Crystal record: Sn2Si4CGe5 (R3)

The starting structure is that of SiGe (P6_3mc), with 1/6 of the Ge replaced by C and 1/3 of the Si replaced by Sn in one ordered arrangement.

Structure relaxed by r2SCAN in our DFT code. Relaxed separately: PBEsol (our DFT code) and the machine-learned potential MACE-MPA-0.

Computing times, on virtual CPUs of a shared AMD EPYC server
Method | k-points | One run
r2SCAN (our DFT code) | 6×6×6 | 1.7 min on 1 CPU
r2SCAN (VASP) | 6×6×6 | not given
PBEsol (our DFT code) | 6×6×6 | 67 s on 1 CPU
r2SCAN+SOC (our DFT code) | 6×6×6 | 1.8 min on 2 CPUs
HSEsol (our DFT code) | 6×6×6 | 69 s on 8 CPUs
HSE06 (our DFT code) | 6×6×6 | 72 s on 8 CPUs
MACE-MPA-0 | n/a | under 1 s on 1 CPU
One run is the wall time to compute the 12-atom cell from scratch, at fixed geometry with those k-points, plus any analysis of its bands, orbitals and charges, which differs between methods.

The formation energy's elemental references include diamond-cubic C. The hardness isn't simulated, but is estimated as 0.151 times the shear modulus, by Teter's empirical rule. In tests on known covalent crystals, that was typically within 20% of the measured hardness, and at times 50% off. It leaves out the hardening of real samples by alloying, dopants and other defects. The density of states is a broadened average over interpolated bands, and can be 20% or more from the value at the Fermi level itself.

Trigonal, R3 (No. 146, hexagonal axes), with a = 6.717 Å, c = 19.492 Å
C 3a (0, 0, 0.8222)
Si 9b (0.3767, 0.0516, 0.1285), 3a (0, 0, 0.2989)
Ge 3a (0, 0, 0.4890), 9b (0.0117, 0.3405, 0.0065), 3a (0, 0, 0.1734)
Sn 3a (0, 0, 0.6196), 3a (0, 0, 0.9421)

Property | Method and value
Formation energy (eV/atom) | r2SCAN gives 0.237, PBEsol gives 0.221, MACE-MPA-0 gives 0.211
Bulk modulus (GPa) | PBEsol gives 76, MACE-MPA-0 gives 54
Vickers hardness estimate (GPa) | PBEsol gives 6.3, MACE-MPA-0 gives 3.8
Density of states within 0.4 eV of E_F (states/eV per atom) | r2SCAN gives 0.10, PBEsol gives 0.17
Shear modulus (GPa) | PBEsol gives 42, MACE-MPA-0 gives 25

The hybrid HSE06 in our DFT code disagrees on the Vickers hardness estimate, giving 8.7 GPa.

At 0 K, PBEsol finds no imaginary vibration at the zone centre. In r2SCAN it is unstable against its elements.